Relaxed structures: Al2B3N5

In Al2B3N5, one B atom in 15 (site 2 of 2) was replaced by Ga or Ge. All runs used one cell of 50 atoms, in which the atoms and the lattice relaxed.

Al2B3N5 (Imm2), relaxed in r2SCAN+rVV10:
{"group": "Imm2", "cell": {"a": 2.755, "b": 13.701, "c": 3.998}, "sites": [["Al", "4d", 0, 0.1058, 0.004], ["B", "2b", 0, 0.5, 0.0093], ["B", "4d", 0, 0.2984, 0.9859], ["N", "2a", 0, 0, 0.7253], ["N", "4d", 0, 0.2133, 0.7156], ["N", "4d", 0, 0.4003, 0.8023]]}

Al2B3N5 (Imm2), relaxed in HISS:
{"group": "Imm2", "cell": {"a": 2.736, "b": 13.622, "c": 3.973}, "sites": [["Al", "4d", 0, 0.1058, 0.0039], ["B", "2b", 0, 0.5, 0.0095], ["B", "4d", 0, 0.2983, 0.9864], ["N", "2a", 0, 0, 0.7248], ["N", "4d", 0, 0.2133, 0.7149], ["N", "4d", 0, 0.4003, 0.8026]]}

Ga substituting for B (site 2 of 2) in Al2B3N5 (Imm2), 1 in 15, relaxed in r2SCAN:
50
Lattice="5.5769 0 -4.0134 4.1827 -6.9518 2.0068 -4.1827 -6.9518 -2.0068" pbc="T T T"
Ga 1.397 -6.952 -5.978
N 3.025 -6.952 -4.989
Al 2.827 -8.456 -3.969
Al 5.575 -8.389 -3.984
Al 5.575 -5.515 -3.984
Al 2.827 -5.448 -3.969
N 1.399 -10.915 -3.158
N 4.185 -10.928 -3.151
N 6.973 -10.927 -3.151
N 1.399 -2.988 -3.158
N 4.185 -2.975 -3.151
N 6.973 -2.977 -3.151
N 4.196 -8.353 -2.773
N -1.41 -8.344 -2.788
N 1.407 -8.329 -2.823
N 6.966 -8.335 -2.791
N -1.41 -5.56 -2.788
N 1.407 -5.574 -2.823
N 4.196 -5.551 -2.773
N 6.966 -5.569 -2.791
B 4.191 -9.762 -2.063
B 6.973 -9.762 -2.071
B 1.395 -9.744 -2.073
B 1.395 -4.159 -2.073
B 4.191 -4.142 -2.063
B 6.973 -4.141 -2.071
Al 1.415 -12.401 -2.027
Al 4.159 -12.403 -1.959
B 1.412 -6.952 -1.976
Al 1.415 -1.502 -2.027
Al 4.159 -1.501 -1.959
B -1.324 -6.952 -1.944
B 4.168 -6.952 -1.944
B 6.903 -6.952 -1.935
N 2.777 -9.933 -1.152
N 2.777 -3.97 -1.152
N -0.002 -9.839 -1.141
N 0.063 -6.952 -1.117
N 2.787 -6.952 -1.097
N 5.516 -6.952 -1.089
N -0.002 -4.065 -1.141
N 8.137 -6.952 -0.976
N -0.006 -12.298 -0.916
N -0.006 -1.606 -0.916
B 2.776 -11.117 -0.055
B -0.002 -11.014 -0.095
B -0.002 -2.89 -0.095
B 2.776 -2.787 -0.055
Al 2.753 -8.454 -0.019
Al 2.753 -5.45 -0.019

Ga substituting for B (site 2 of 2) in Al2B3N5 (Imm2), 1 in 15, relaxed in PBEsol:
50
Lattice="5.5614 0 -4.0199 4.171 -6.9462 2.0099 -4.171 -6.9462 -2.0099" pbc="T T T"
Ga 1.395 -6.946 -5.986
N 3.027 -6.946 -4.996
Al 2.819 -8.457 -3.978
Al 5.557 -8.383 -3.991
Al 5.557 -5.509 -3.991
Al 2.819 -5.435 -3.978
N 1.395 -10.897 -3.172
N 4.174 -10.909 -3.166
N 6.952 -10.907 -3.168
N 1.395 -2.996 -3.172
N 4.174 -2.984 -3.166
N 6.952 -2.986 -3.168
N -1.405 -8.334 -2.782
N 1.404 -8.321 -2.816
N 4.182 -8.343 -2.765
N 6.945 -8.325 -2.784
N -1.405 -5.559 -2.782
N 1.404 -5.572 -2.816
N 6.945 -5.567 -2.784
N 4.182 -5.549 -2.765
B 4.178 -9.753 -2.063
B 6.953 -9.753 -2.073
B 1.391 -9.735 -2.075
B 1.391 -4.157 -2.075
B 4.178 -4.139 -2.063
B 6.953 -4.139 -2.073
Al 1.414 -12.389 -2.032
Al 4.15 -12.386 -1.963
B 1.411 -6.946 -1.978
Al 1.414 -1.504 -2.032
Al 4.15 -1.506 -1.963
B -1.314 -6.946 -1.949
B 4.153 -6.946 -1.947
B 6.878 -6.946 -1.938
N 2.771 -9.935 -1.163
N -0.002 -9.835 -1.153
N -0.002 -4.057 -1.153
N 2.771 -3.957 -1.163
N 0.067 -6.946 -1.125
N 2.779 -6.946 -1.103
N 5.497 -6.946 -1.096
N 8.107 -6.946 -0.977
N -0.006 -12.283 -0.91
N -0.006 -1.61 -0.91
B 2.77 -11.108 -0.054
B -0.001 -10.999 -0.091
B -0.001 -2.893 -0.091
B 2.77 -2.785 -0.054
Al 2.742 -8.45 -0.02
Al 2.742 -5.442 -0.02

Ga substituting for B (site 2 of 2) in Al2B3N5 (Imm2), 1 in 15, relaxed in r2SCAN+rVV10:
50
Lattice="5.5691 0 -4.01 4.1769 -6.9449 2.0051 -4.1769 -6.9449 -2.0051" pbc="T T T"
Ga 1.396 -6.945 -5.973
N 3.021 -6.945 -4.984
Al 2.823 -8.448 -3.967
Al 5.567 -8.38 -3.981
Al 5.567 -5.51 -3.981
Al 2.823 -5.442 -3.967
N 1.397 -10.904 -3.156
N 1.397 -2.986 -3.156
N 4.18 -10.917 -3.148
N 6.963 -10.916 -3.149
N 4.18 -2.973 -3.148
N 6.963 -2.974 -3.149
N -1.408 -8.335 -2.785
N 1.405 -8.321 -2.82
N 4.19 -8.344 -2.77
N 6.956 -8.326 -2.788
N -1.408 -5.555 -2.785
N 1.405 -5.569 -2.82
N 6.956 -5.564 -2.788
N 4.19 -5.546 -2.77
B 4.185 -9.752 -2.06
B 6.964 -9.752 -2.068
B 1.393 -9.734 -2.071
B 1.393 -4.155 -2.071
B 4.185 -4.138 -2.06
B 6.964 -4.137 -2.068
Al 1.414 -12.389 -2.026
Al 4.154 -12.39 -1.958
B 1.41 -6.945 -1.974
Al 1.414 -1.501 -2.026
Al 4.154 -1.5 -1.958
B -1.321 -6.945 -1.943
B 4.162 -6.945 -1.942
B 6.893 -6.945 -1.934
N 2.774 -9.924 -1.151
N 2.774 -3.966 -1.151
N -0.002 -9.829 -1.14
N 0.063 -6.945 -1.116
N 2.783 -6.945 -1.096
N 5.508 -6.945 -1.088
N -0.002 -4.061 -1.14
N 8.126 -6.945 -0.975
N -0.006 -12.286 -0.915
N -0.006 -1.604 -0.915
B 2.773 -11.106 -0.054
B -0.002 -11.002 -0.094
B -0.002 -2.887 -0.094
B 2.773 -2.784 -0.054
Al 2.749 -8.445 -0.019
Al 2.749 -5.445 -0.019

Ga substituting for B (site 2 of 2) in Al2B3N5 (Imm2), 1 in 15, relaxed in HISS:
50
Lattice="5.5308 0 -3.9856 4.148 -6.9049 1.9927 -4.148 -6.9049 -1.9927" pbc="T T T"
Ga 1.386 -6.905 -5.939
N 2.997 -6.905 -4.955
Al 5.529 -8.332 -3.957
Al 5.529 -5.478 -3.957
Al 2.805 -8.4 -3.941
Al 2.805 -5.41 -3.941
N 4.15 -10.853 -3.133
N 6.914 -10.852 -3.134
N 1.387 -10.839 -3.14
N 1.387 -2.97 -3.14
N 4.15 -2.956 -3.133
N 6.914 -2.958 -3.134
N -1.399 -8.286 -2.766
N 1.395 -8.274 -2.8
N 4.161 -8.296 -2.751
N 6.908 -8.279 -2.77
N -1.399 -5.523 -2.766
N 1.395 -5.536 -2.8
N 4.161 -5.514 -2.751
N 6.908 -5.531 -2.77
B 1.383 -9.679 -2.056
B 6.916 -9.697 -2.054
B 1.383 -4.131 -2.056
B 6.916 -4.113 -2.054
Al 1.404 -12.316 -2.015
B 4.156 -9.698 -2.045
B 1.402 -6.905 -1.962
B 4.156 -4.112 -2.045
Al 1.404 -1.494 -2.015
Al 4.124 -12.319 -1.944
B -1.312 -6.905 -1.93
B 4.133 -6.905 -1.93
B 6.844 -6.905 -1.921
Al 4.124 -1.491 -1.944
N 2.756 -9.869 -1.147
N -0.002 -9.773 -1.136
N 0.063 -6.905 -1.111
N 2.763 -6.905 -1.091
N 5.471 -6.905 -1.083
N -0.002 -4.037 -1.136
N 2.756 -3.94 -1.147
N 8.073 -6.905 -0.971
N -0.006 -12.216 -0.909
N -0.006 -1.594 -0.909
B 2.754 -11.041 -0.052
B -0.002 -10.938 -0.091
B -0.002 -2.872 -0.091
B 2.754 -2.769 -0.052
Al 2.73 -8.399 -0.021
Al 2.73 -5.411 -0.021

Ge substituting for B (site 2 of 2) in Al2B3N5 (Imm2), 1 in 15, relaxed in r2SCAN:
50
Lattice="5.5636 0 -4.0249 4.1728 -6.9339 2.0127 -4.1728 -6.9339 -2.0127" pbc="T T T"
Ge 1.394 -6.934 -5.946
N 2.994 -6.934 -5.013
Al 2.802 -8.451 -3.974
Al 5.556 -8.379 -4.005
Al 5.556 -5.489 -4.005
Al 2.802 -5.417 -3.974
N 4.175 -10.899 -3.171
N 6.955 -10.897 -3.169
N 1.393 -2.983 -3.172
N 4.175 -2.968 -3.171
N 6.955 -2.97 -3.169
N -1.402 -8.316 -2.798
N 1.4 -8.307 -2.802
N 4.181 -8.327 -2.787
N 6.95 -8.311 -2.806
N -1.402 -5.552 -2.798
N 1.4 -5.561 -2.802
N 6.95 -5.557 -2.806
N 4.181 -5.541 -2.787
B 1.391 -9.72 -2.069
B 4.178 -9.733 -2.071
B 6.959 -9.733 -2.08
B 1.391 -4.148 -2.069
B 4.178 -4.135 -2.071
B 6.959 -4.135 -2.08
Al 1.426 -12.371 -2.049
Al 4.166 -12.353 -1.96
B -1.304 -6.934 -1.959
B 1.407 -6.934 -1.961
B 4.157 -6.934 -1.953
B 6.869 -6.934 -1.96
Al 1.426 -1.497 -2.049
Al 4.166 -1.515 -1.96
N 2.778 -9.915 -1.158
N 2.778 -3.953 -1.158
N 5.566 -3.951 -1.159
N -0.003 -9.842 -1.146
N 0.046 -6.934 -1.112
N 2.788 -6.934 -1.098
N 5.514 -6.934 -1.102
N -0.003 -4.026 -1.146
N 8.137 -6.934 -0.991
N -0.003 -12.322 -0.906
N -0.003 -1.546 -0.906
B 2.774 -11.086 -0.054
B -0.003 -10.996 -0.075
B -0.003 -2.872 -0.075
B 2.774 -2.782 -0.054
Al 2.738 -8.432 -0.035
Al 2.738 -5.435 -0.035

Ge substituting for B (site 2 of 2) in Al2B3N5 (Imm2), 1 in 15, relaxed in PBEsol:
50
Lattice="5.5476 0 -4.0311 4.161 -6.9296 2.0159 -4.161 -6.9296 -2.0159" pbc="T T T"
Ge 1.391 -6.93 -5.965
N 2.987 -6.93 -5.019
Al 2.795 -8.455 -3.98
Al 5.54 -8.376 -4.01
Al 5.54 -5.484 -4.01
Al 2.795 -5.404 -3.98
N 4.163 -10.882 -3.186
N 6.934 -10.88 -3.185
N 4.163 -2.977 -3.186
N 6.934 -2.979 -3.185
N -1.399 -8.307 -2.79
N 1.397 -8.3 -2.797
N 4.169 -8.319 -2.779
N 6.931 -8.303 -2.797
N -1.399 -5.553 -2.79
N 1.397 -5.559 -2.797
N 6.931 -5.556 -2.797
N 4.169 -5.54 -2.779
Al 1.426 -12.358 -2.055
B 1.386 -9.712 -2.071
B 4.165 -9.727 -2.072
B 6.938 -9.725 -2.081
B 1.386 -4.147 -2.071
B 4.165 -4.132 -2.072
B 6.938 -4.134 -2.081
Al 1.426 -1.501 -2.055
Al 4.154 -12.337 -1.962
B -1.3 -6.93 -1.961
B 1.405 -6.93 -1.963
B 4.144 -6.93 -1.955
B 6.849 -6.93 -1.96
Al 4.154 -1.522 -1.962
N 2.771 -9.92 -1.17
N 5.549 -9.922 -1.171
N -0.003 -9.84 -1.158
N -0.003 -4.019 -1.158
N 2.771 -3.939 -1.17
N 5.549 -3.937 -1.171
N 0.049 -6.93 -1.117
N 2.779 -6.93 -1.104
N 5.496 -6.93 -1.106
N 8.113 -6.93 -0.99
N -0.004 -12.304 -0.902
N -0.004 -1.555 -0.902
B 2.767 -11.08 -0.053
B -0.003 -10.984 -0.073
B -0.003 -2.876 -0.073
B 2.767 -2.779 -0.053
Al 2.726 -8.433 -0.038
Al 2.726 -5.426 -0.038

Ge substituting for B (site 2 of 2) in Al2B3N5 (Imm2), 1 in 15, relaxed in r2SCAN+rVV10:
50
Lattice="5.556 0 -4.0216 4.1672 -6.927 2.0111 -4.1672 -6.927 -2.0111" pbc="T T T"
Ge 1.393 -6.927 -5.943
N 2.989 -6.927 -5.008
Al 2.798 -8.443 -3.971
Al 5.548 -8.371 -4.001
Al 5.548 -5.483 -4.001
Al 2.798 -5.411 -3.971
N 4.169 -10.888 -3.169
N 6.945 -10.886 -3.167
N 1.391 -2.981 -3.17
N 4.169 -2.966 -3.169
N 6.945 -2.968 -3.167
N -1.4 -8.307 -2.795
N 1.398 -8.299 -2.8
N 4.175 -8.319 -2.784
N 6.941 -8.303 -2.803
N 1.398 -5.555 -2.8
N 6.941 -5.551 -2.803
N -1.4 -5.547 -2.795
N 4.175 -5.535 -2.784
B 1.389 -9.71 -2.066
B 4.172 -9.723 -2.068
B 6.949 -9.722 -2.077
B 1.389 -4.144 -2.066
B 4.172 -4.131 -2.068
B 6.949 -4.131 -2.077
Al 1.425 -12.358 -2.048
Al 4.161 -12.34 -1.959
B -1.302 -6.927 -1.958
B 1.405 -6.927 -1.96
B 4.151 -6.927 -1.952
B 6.86 -6.927 -1.959
Al 1.425 -1.496 -2.048
Al 4.161 -1.514 -1.959
N 2.774 -9.906 -1.158
N 2.774 -3.948 -1.158
N 5.558 -3.946 -1.159
N -0.003 -9.832 -1.146
N 0.046 -6.927 -1.111
N 2.784 -6.927 -1.098
N 5.506 -6.927 -1.101
N -0.003 -4.022 -1.146
N 8.127 -6.927 -0.99
N -0.003 -12.309 -0.905
N -0.003 -1.545 -0.905
B 2.771 -11.075 -0.053
B -0.003 -10.984 -0.074
B -0.003 -2.87 -0.074
B 2.771 -2.779 -0.053
Al 2.734 -8.424 -0.036
Al 2.734 -5.43 -0.036
